La2Ni3Pd3Au (Cm)

La2Ni3Pd3Au was derived from La2Pt3Pd4 (Fmmm) by replacing Pt by Ni, then replacing 25% of the Pd by Au in an ordered pattern.

Our DFT code relaxed the cell in r2SCAN, with our DFT code's soft PAW datasets, plane waves to 500 eV, Gaussian smearing of 0.1 eV. A copy was also relaxed with the hybrid HSE06 (our DFT code), PBEsol (our DFT code) and the machine-learned potential MACE-MPA-0.

Computing times, on virtual CPUs of a shared AMD EPYC server
Method | k-points | One run
r2SCAN (our DFT code) | 8×8×8 | 2.1 min on 2 CPUs
r2SCAN (VASP) | 8×8×8 | not given
PBEsol (our DFT code) | 8×8×8 | 3 min on 1 CPU
r2SCAN (our DFT code, second run) | 8×8×8 | 82 s on 2 CPUs
HSE06 (our DFT code) | 8×8×8 | 1.7 min on 16 CPUs
MACE-MPA-0 | n/a | under 1 s on 1 CPU
One run is the wall time to compute the 9-atom cell from scratch, at fixed geometry with those k-points, plus any analysis of its bands, orbitals and charges, which differs between methods.

A machine-learned potential finds that this structure, once disturbed, distorts and gains at least 20 meV per atom. The properties listed below are for a state with no moment on Ni. HSE06 tends to make a metal's bands too wide and its moments too large, so a GGA is often nearer to measurement. The density of states is a broadened average over interpolated bands, and can be 20% or more from the value at the Fermi level itself.

The crystal is monoclinic (Cm). Its primitive cell in extended XYZ format, in Å:
9
Lattice="0 4.4821 6.6595 2.5749 -0.0505 6.6937 2.5749 4.5326 -0.0342" pbc="T T T"
Au 2.575 1.476 8.873
Pd 2.575 7.497 4.47
Pd 2.575 7.474 8.816
Pd 2.575 1.493 4.5
La 2.575 4.479 4.91
La 2.575 4.469 8.411
Ni 2.575 9.013 6.626
Ni 3.868 6.701 13.324
Ni 1.282 2.219 6.665

Property | Method and value
Formation energy (eV/atom) | r2SCAN gives −0.513, HSE06 gives −0.569, PBEsol gives −0.509, MACE-MPA-0 gives −0.530
Volume per atom (Å³) | r2SCAN gives 17.36, HSE06 gives 17.36, PBEsol gives 16.82, MACE-MPA-0 gives 17.86
Density of states within 0.4 eV of E_F (states/eV per atom) | r2SCAN gives 0.73, HSE06 gives 0.39, PBEsol gives 0.76

It has no band gap in r2SCAN. It has none in HSE06 either.

At 0 K, MACE-MPA-0 finds it unstable against strain.